NaPbZrNbO6 (F-43m)

NaPbZrNbO6 was derived from NaSrZrNbO6 (F-43m) by replacing Sr by Pb.

Quantum ESPRESSO relaxed the cell in LDA, with GBRV 1.5 ultrasoft LDA pseudopotentials, cutoffs of 40 Ry for the orbitals and 320 Ry for the density, and Gaussian smearing of 0.02 eV. That geometry also served for the hybrid HSE06@PBE (GPAW). A copy was also relaxed with the machine-learned potential SevenNet-0.

Computing times, on virtual CPUs of a shared server
Method | k-points | One run
LDA (Quantum ESPRESSO) | 6×6×6 | 2.8 min on 1 CPU
HSE06@PBE (GPAW) | 3×3×3 | not given
SevenNet-0 | n/a | under 1 s on 1 CPU
One run is the wall time to compute the 10-atom cell from scratch, at fixed geometry with those k-points, plus any analysis of its bands, orbitals and charges, which differs between methods.

A machine-learned potential finds that this structure, once disturbed, distorts and gains at least 28 meV per atom. Spin-orbit coupling is left out of the properties listed below, though the crystal holds Pb.

Band gap (eV): LDA gives 2.52, HSE06@PBE gives 4.49
Formation energy (eV/atom): LDA gives −2.782, SevenNet-0 gives −2.421
Volume per atom (Å³): LDA gives 13.00, SevenNet-0 gives 13.95

In LDA the gap is direct; the valence edge is mainly O p; the conduction edge is mainly Nb d and Zr d.

At 0 K, SevenNet-0 finds it unstable, with imaginary vibration at the zone centre (down to 146i cm⁻¹).

{"space_group": "F-43m (No. 216)", "abc_angstrom": [8.042, 8.042, 8.042], "angles": [90, 90, 90], "sites": [["O", "24f", 0, 0, 0.2442], ["Na", "4c", 0.25, 0.25, 0.25], ["Pb", "4d", 0.25, 0.25, 0.75], ["Zr", "4b", 0, 0, 0.5], ["Nb", "4a", 0, 0, 0]]}

Zr has 6 O at 2.06 Å; Nb has 6 O at 1.96 Å.